Relaxed structures: Al3BN4

One point defect at a time was put into strained Al3BN4: Al vacancy (site 1 of 2); Al-on-B antisite; H interstitial. The perfect cell has 32 atoms. Its lattice was held, and the atoms relaxed.

Al3BN4 (P-42m), under +2.4% of biaxial strain in the (001) plane, relaxed in PBEsol (VASP):
{"group": "P-42m", "cell": {"a": 4.296, "c": 4.091}, "sites": [["Al", "1b", 0.5, 0.5, 0.5], ["Al", "2e", 0, 0.5, 0], ["B", "1c", 0, 0, 0.5], ["N", "4n", 0.2273, 0.2273, 0.2734]]}

A neutral Al vacancy (site 1 of 2) in Al3BN4 (P-42m), under +2.4% of biaxial strain in the (001) plane, 32-atom cell, spin-polarized, relaxed in PBEsol (VASP):
{"group": "I222", "cell": {"a": 8.182, "b": 8.593, "c": 8.593}, "sites": [["Al", "2b", 0, 0.5, 0.5], ["Al", "2c", 0, 0, 0.5], ["Al", "2d", 0, 0.5, 0], ["Al", "8k", 0.0022, 0.2511, 0.2455], ["Al", "8k", 0.2465, 0.0017, 0.2431], ["B", "8k", 0.2467, 0.247, 0.5028], ["N", "8k", 0.1318, 0.1328, 0.3819], ["N", "8k", 0.1346, 0.3619, 0.614], ["N", "8k", 0.1407, 0.3667, 0.1145], ["N", "8k", 0.153, 0.1542, 0.8844]]}

A neutral Al-on-B antisite in Al3BN4 (P-42m), under +2.4% of biaxial strain in the (001) plane, 32-atom cell, relaxed in PBEsol (VASP):
{"group": "I-42m", "cell": {"a": 8.593, "c": 8.182}, "sites": [["Al", "2b", 0, 0, 0.5], ["Al", "8i", 0.2455, 0.2455, 0.9998], ["Al", "16j", 0.0003, 0.2545, 0.7539], ["B", "2a", 0, 0, 0], ["B", "4c", 0, 0.5, 0], ["N", "8i", 0.1117, 0.1117, 0.114], ["N", "8i", 0.1292, 0.1292, 0.6285], ["N", "16j", 0.1118, 0.3865, 0.3886]]}

A neutral H interstitial in Al3BN4 (P-42m), under +2.4% of biaxial strain in the (001) plane, 32-atom cell, spin-polarized, relaxed in PBEsol (VASP):
33
Lattice="4.2964 4.2964 4.0912 -4.2964 4.2964 4.0912 -4.2964 -4.2964 4.0912" pbc="T T T"
N 0.929 1.141 1.097
B -0.435 1.714 1.653
N -1.038 1.11 2.954
N 1.28 3.428 3.271
Al -2.19 -2.161 4.061
Al -2.189 2.134 4.056
N -5.303 -1.219 5.188
N -3.332 1.128 5.18
N 0.97 1.14 5.156
N -1.008 3.119 5.156
N -5.224 3.063 5.255
N 0.915 5.517 5.255
Al -2.067 0.081 6.091
B -4.3 2.122 6.132
B -0.007 2.141 6.099
Al -2.184 4.263 6.125
Al 2.12 4.268 6.064
H -3.607 -1.459 6.744
N -0.931 1.217 6.992
N 0.956 3.104 7.008
N -5.307 1.132 7.056
N -3.326 3.075 7.054
N -1.016 5.434 7.056
Al -4.31 4.256 8.147
Al -0.068 -0.017 8.163
Al -2.166 2.08 8.163
Al -0.013 4.254 8.152
Al -4.336 0.08 8.255
Al -2.068 6.405 8.255
N -5.317 3.112 9.271
B -4.322 2.144 10.223
Al -2.181 4.26 10.216
N -3.37 3.119 11.145
